Computed properties of PtSe5SF2 (P1)

PtSe5SF2 was modelled from NiS6F2 (P-1) by replacing 83.3% of the S by Se in an ordered pattern, then replacing Ni by Pt.

The geometry is from r2SCAN+rVV10 (VASP, 520 eV cutoff). Single-point runs followed with G0W0@r2SCAN (VASP).

Computing times, on virtual CPUs of a shared Intel Xeon server
Method | k-points | One run
r2SCAN+rVV10 (VASP) | 7×4×4 | 4.1 min on 8 CPUs
MS-B86bl (VASP) | 7×4×4 | 10 min on 2 CPUs
HSE06 (VASP) | 4×2×2 | 4.4 min on 8 CPUs
HSE03 (VASP) | 4×2×2 | 4.5 min on 8 CPUs
G0W0@r2SCAN (VASP) | 4×2×2 | 51 min on 16 CPUs
evGW@r2SCAN (VASP) | 4×2×2 | 25 min on 16 CPUs
One run is the wall time to compute the 9-atom cell from scratch, at fixed geometry with those k-points, plus any analysis of its bands, orbitals and charges, which differs between methods.

The cell's proportions changed by 29% as it relaxed. The G0W0@r2SCAN gap is rough, as its basis and k-mesh aren't fully converged. Spin-orbit coupling is left out of the properties listed below, though the crystal holds Pt. The formation energy's elemental references include the S8 molecule.

The crystal is triclinic (P1). Its primitive cell in JSON:
{"lattice_angstrom": [[4.2284, -0.5722, 0.4381], [-0.012, 7.0348, 0.2598], [1.8589, 2.597, 6.9425]], "species": ["F", "F", "Se", "Se", "Se", "Se", "Se", "S", "Pt"], "fractional": [[0.1191, 0.8043, 0.8704], [0.8902, 0.1901, 0.1273], [0.1631, 0.499, 0.2107], [0.8332, 0.4919, 0.8003], [0.2303, 0.8282, 0.2522], [0.7806, 0.1753, 0.739], [0.7047, 0.7233, 0.5447], [0.2744, 0.2891, 0.4589], [0.0044, 0.9989, 0.9965]]}

Band gap (eV): r2SCAN+rVV10 gives 1.15, G0W0@r2SCAN gives 1.78
Formation energy (eV/atom): r2SCAN+rVV10 gives −0.492
Volume per atom (Å³): r2SCAN+rVV10 gives 21.95

In r2SCAN+rVV10 the gap is indirect; the valence edge is mainly Se p. evGW@r2SCAN tends to overestimate gaps. The self-consistent evGW@r2SCAN in the program VASP gives a band gap of 2.01 eV. Rev-vdW-DF2 in the program VASP disagrees on the band gap, giving 0.70 eV. mBJ in the program VASP has no result, as it failed a test of convergence.